Relaxed structures: Ca2SiO4

The crystal structure of Ca2SiO4 was changed from Pnma to P-3m1 or P63mc. The composition was held, and the atoms and the lattice relaxed within each structure's symmetry.

Ca2SiO4 (P-3m1), unstable to distortion according to a learned potential, relaxed in PBEsol (VASP):
{"group": "P-3m1", "cell": {"a": 5.557, "c": 6.749}, "sites": [["Ca", "1a", 0, 0, 0], ["Ca", "1b", 0, 0, 0.5], ["Ca", "2d", "1/3", "2/3", 0.6519], ["O", "2d", "1/3", "2/3", 0.9592], ["O", "6i", 0.1765, 0.353, 0.2927], ["Si", "2d", "1/3", "2/3", 0.1961]]}

Ca2SiO4 (P63mc), unstable to distortion according to a learned potential, relaxed in PBEsol (VASP):
{"group": "P6_3mc", "cell": {"a": 5.438, "c": 7.497}, "sites": [["Ca", "2a", 0, 0, 0.053], ["Ca", "2b", "1/3", "2/3", 0.8206], ["O", "2b", "1/3", "2/3", 0.5536], ["O", "6c", 0.1674, 0.3349, 0.2768], ["Si", "2b", "1/3", "2/3", 0.3383]]}
